Crystal record: Na4HgVO5 (Cmcm)

The starting structure is that of Na4AuCoO5 (Cmcm), with Co replaced by V, and Au replaced by Hg.

Method
VASP relaxed the atoms and the lattice in PBE+U, with PBE PAW potentials (O, Na_pv, V_pv, Hg), a 520 eV cutoff, Gaussian smearing of 0.05 eV, U = 3.25 eV on V d and 5×5×2 k-points along the computed cell's own vectors. r2SCAN was run once at that geometry, with no U, from the same starting spins. The spins are collinear and spin–orbit coupling is left out, so no moment has an orbital part. An atom's moment is the part within a sphere round it, so the atoms' moments needn't add up to the cell's. In a test, such moments on V to Ni lay typically 0.2 to 0.4 μB from measured ordered moments. In a test, a search of spin orders like the one below ended with antiparallel spins for three in four known antiferromagnets, and with parallel ones for seven in eight ferromagnets.

Computing times, on virtual CPUs of a shared Intel Xeon server
Method | k-points | Work | Runs | Total CPU time
PBE+U (VASP) | 5×5×2 | 1 cell of 22 atoms, relaxed | 5 | 2.3 h
r2SCAN (VASP) | 5×5×2 | 1 cell of 22 atoms, fixed geometry | 1 | 70 min
A total includes any relaxation, mostly from another method's geometry, and further runs for band edges, spin states, other properties or references, whose cells and meshes can differ.

The PBE+U formation energy is against the pure elements, each relaxed by the same method but with no U on V. It includes the fitted corrections of Wang et al. (2021) that the Materials Project uses: −0.687 eV for each O and −1.700 eV for each V. In a test on known compounds, such values lay typically 0.05 eV per atom from measured enthalpies, and over 0.18 in one case of ten. It doesn't show whether the crystal is stable against other compounds.

Results
Property | Method and value
Net spin moment of the 22-atom cell | PBE+U gives 0.00 μB, r2SCAN gives 0.00 μB
Formation energy | PBE+U gives −1.765 eV/atom
Volume | PBE+U gives 14.43 Å³ per atom

In PBE+U the state given has antiparallel spins that cancel, and a gap at the computed k-points. Its spins started with sizes of 3 μB on V. The crystal was first relaxed from a start with parallel spins, and one other pattern of signs was then tried at that geometry. That lay 19 meV per atom of V below the first state, so it was relaxed in its turn and is the one given. The first had parallel spins, with a net moment of 2.00 μB for this cell. An order that wasn't tried may lie lower. The relaxation kept the symmetry of the atoms and their starting spins. Any distortions of under 0.02 Å were then averaged out.

Structure
The crystal is orthorhombic (Cmcm). Its 22-atom cell in POSCAR format:
Na4HgVO5
1.0
4.9322 -2.9027 0
4.9322 2.9027 0
0 0 11.09
O Na V Hg
10 8 2 2
Direct
0.6624 0.0612 0.6308
0.9388 0.3376 0.8692
0.0612 0.6624 0.3692
0.0612 0.6624 0.1308
0.6007 0.3993 0.25
0.3993 0.6007 0.75
0.3376 0.9388 0.3692
0.9388 0.3376 0.6308
0.3376 0.9388 0.1308
0.6624 0.0612 0.8692
0.041 0.3289 0.25
0.6711 0.959 0.25
0.6885 0.6885 0
0.6885 0.6885 0.5
0.3115 0.3115 0
0.959 0.6711 0.75
0.3115 0.3115 0.5
0.3289 0.041 0.75
0.3015 0.6985 0.25
0.6985 0.3015 0.75
0 0 0
0 0 0.5

Spin moments in μB, in the same order of atoms:
PBE+U: 0.03 0.03 −0.03 −0.03 −0.06 0.06 −0.03 0.03 −0.03 0.03 0.00 0.00 0.00 0.00 0.00 0.00 0.00 0.00 0.97 −0.97 0.00 0.00
r2SCAN: 0.04 0.04 −0.04 −0.04 −0.06 0.06 −0.04 0.04 −0.04 0.04 0.00 0.00 0.00 0.00 0.00 0.00 0.00 0.00 0.86 −0.86 0.00 0.00